Computed properties of Li2CS3 (C2/m)

This crystal was modelled from Na2CO3 (C2/m) by replacing Na by Li, then replacing O by S.

How was it computed?
We optimised the atoms and lattice with plane-wave PBE in VASP, keeping the symmetry. We then ran the hybrid HSE06@PBE (GPAW) and r2SCAN (VASP) on the result. For comparison we relaxed it with the machine-learned potential SevenNet-0.

Computing times, on virtual CPUs of a shared server
Method | k-points | One run
PBE (VASP) | 5×5×4 | not given
r2SCAN (VASP) | 5×5×4 | not given
HSE06@PBE (GPAW) | 3×3×2 | 91 s on 4 CPUs
SevenNet-0 | n/a | under 1 s on 1 CPU
One run is the wall time to compute the 12-atom cell from scratch, at fixed geometry with those k-points, plus any analysis of its bands, orbitals and charges, which differs between methods.

A machine-learned potential finds that this structure, once disturbed, distorts and gains at least 106 meV per atom. The formation energy's elemental references include diamond-cubic C and the S8 molecule. In PBE, the conduction edge lies off the points of symmetry and was only roughly located, which at times puts the electron mass 10% or more off.

Where are the atoms?
Monoclinic, C2/m (No. 12), with a = 11.465 Å, b = 6.128 Å, c = 6.994 Å, β = 106.8°
C 4i (0.6727, 0, 0.244)
S 4i (0.8067, 0, 0.176), 8j (0.1128, 0.255, 0.284)
Li 4i (0.2633, 0, 0.209), 2a (0, 0, 0), 2c (0, 0, 1/2)

C has 3 S at 1.71 to 1.73 Å.

What does the calculation predict?
Property | Method and value
Band gap (eV) | PBE gives 0.68, HSE06@PBE gives 1.67, r2SCAN gives 0.93
Formation energy (eV/atom) | PBE gives −0.410, SevenNet-0 gives −0.467
Volume per atom (Å³) | PBE gives 19.60, SevenNet-0 gives 18.55
Harmonic-mean electron mass (m_e) | PBE gives 0.872

In PBE the gap is indirect; the valence edge is mainly S p; the conduction edge is mainly C p and S p.

What is known of its stability?
At 0 K, SevenNet-0 finds it unstable, with imaginary vibration at the zone centre (down to 86i cm⁻¹).